Relaxed structures: BePb4SSe4

Hydrostatic pressure was applied to BePb4SSe4. The atoms and the lattice relaxed at each pressure.

BePb4SSe4 (I4mm), unstable to distortion according to a learned potential, relaxed in rev-vdW-DF2 (Quantum ESPRESSO):
{"group": "I4mm", "cell": {"a": 4.268, "c": 29.409}, "sites": [["Be", "2a", 0, 0, 0.2004], ["Pb", "2a", 0, 0, 0.3969], ["Pb", "2a", 0, 0, 0.6073], ["Pb", "2a", 0, 0, 0.7946], ["Pb", "2a", 0, 0, 0.9993], ["S", "2a", 0, 0, 0.9048], ["Se", "2a", 0, 0, 0.1241], ["Se", "2a", 0, 0, 0.2769], ["Se", "2a", 0, 0, 0.4948], ["Se", "2a", 0, 0, 0.7009]]}

BePb4SSe4 (I4mm), at 1.5 GPa, relaxed in rev-vdW-DF2 (Quantum ESPRESSO):
{"group": "I4mm", "cell": {"a": 4.221, "c": 29.012}, "sites": [["Be", "2a", 0, 0, 0.2002], ["Pb", "2a", 0, 0, 0.0012], ["Pb", "2a", 0, 0, 0.3957], ["Pb", "2a", 0, 0, 0.6059], ["Pb", "2a", 0, 0, 0.7959], ["S", "2a", 0, 0, 0.9052], ["Se", "2a", 0, 0, 0.123], ["Se", "2a", 0, 0, 0.2775], ["Se", "2a", 0, 0, 0.4946], ["Se", "2a", 0, 0, 0.7009]]}

BePb4SSe4 (I4mm), at 3 GPa, relaxed in rev-vdW-DF2 (Quantum ESPRESSO):
{"group": "I4mm", "cell": {"a": 4.179, "c": 28.73}, "sites": [["Be", "2a", 0, 0, 0.2], ["Pb", "2a", 0, 0, 0.0024], ["Pb", "2a", 0, 0, 0.3949], ["Pb", "2a", 0, 0, 0.605], ["Pb", "2a", 0, 0, 0.7969], ["S", "2a", 0, 0, 0.9055], ["Se", "2a", 0, 0, 0.1223], ["Se", "2a", 0, 0, 0.2778], ["Se", "2a", 0, 0, 0.4943], ["Se", "2a", 0, 0, 0.7008]]}

BePb4SSe4 (I4mm), at 4.5 GPa, relaxed in rev-vdW-DF2 (Quantum ESPRESSO):
{"group": "I4mm", "cell": {"a": 4.142, "c": 28.504}, "sites": [["Be", "2a", 0, 0, 0.1999], ["Pb", "2a", 0, 0, 0.0036], ["Pb", "2a", 0, 0, 0.3941], ["Pb", "2a", 0, 0, 0.6042], ["Pb", "2a", 0, 0, 0.7977], ["S", "2a", 0, 0, 0.906], ["Se", "2a", 0, 0, 0.1219], ["Se", "2a", 0, 0, 0.2779], ["Se", "2a", 0, 0, 0.4939], ["Se", "2a", 0, 0, 0.7008]]}
